Ti3Cu2Al (P4/mmm)

The starting structure is a calculated one from the Alexandria database (agm003435751).

The geometry is from r2SCAN (our DFT code, 500 eV cutoff) under symmetry constraints. Values from PBEsol (our DFT code) follow a separate relaxation.

Computing times, on virtual CPUs of a shared AMD EPYC server
Method | k-points | One run
r2SCAN (our DFT code) | 13×13×3 | 32 s on 1 CPU
PBEsol (our DFT code) | 13×13×3 | 24 s on 1 CPU
rSCAN (GPAW) | 13×13×3 | not given
r2SCAN-L (VASP) | 13×13×3 | not given
HSE06 (our DFT code) | 11×11×3 | 48 s on 4 CPUs
One run is the wall time to compute the 6-atom cell from scratch, at fixed geometry with those k-points, plus any analysis of its bands, orbitals and charges, which differs between methods.

The plasma energy is the unscreened one, from the bands' slopes on the Fermi surface, which was sampled on a fine grid of its own, and not on the k-mesh. It is not the plasmon's energy, which is shifted by transitions between bands. Among metals that have been measured, Drude fits to optical data mostly come within 10% of such values for simple and noble metals. They are up to about 40% lower for transition metals and their compounds, and lower still for strongly correlated ones. The mean over directions is a root mean square. The resistivity is only the part that phonons cause in a perfect, ordered crystal, by the Boltzmann equation with harmonic phonons and no thermal expansion. In tests, half of 74 compounds measured 1.1 to 2 times r2SCAN's value, or 1.2 to 2.1 times PBEsol's, in part from their defects. A quarter measured more, carbides often several times as much, and a few about a third less than was computed. The mean over directions is the inverse of the mean conductivity, and is near a polycrystal's value.

The crystal is tetragonal, P4/mmm (No. 123), with a = 2.816 Å, c = 11.137 Å. Its sites are Al 1d (1/2, 1/2, 1/2); Ti 1a (0, 0, 0), 2g (0, 0, 0.3220); Cu 2h (1/2, 1/2, 0.1597).

Property | Method and value
Formation energy (eV/atom) | r2SCAN gives −0.190, PBEsol gives −0.191
Volume per atom (Å³) | r2SCAN gives 14.72, PBEsol gives 14.42
Resistivity from phonons at 300 K (mean over directions), in μΩ cm | r2SCAN gives 33.4, PBEsol gives 28.7
Drude plasma energy (mean over directions), in eV | r2SCAN gives 4.28, PBEsol gives 4.41

It has no band gap in r2SCAN, and the states at the Fermi level are mainly Ti d. It has none in HSE06 either. The force field EAM has no result, as it relaxes the crystal to another structure.

At 0 K, r2SCAN finds no imaginary vibration in a supercell of 300 atoms.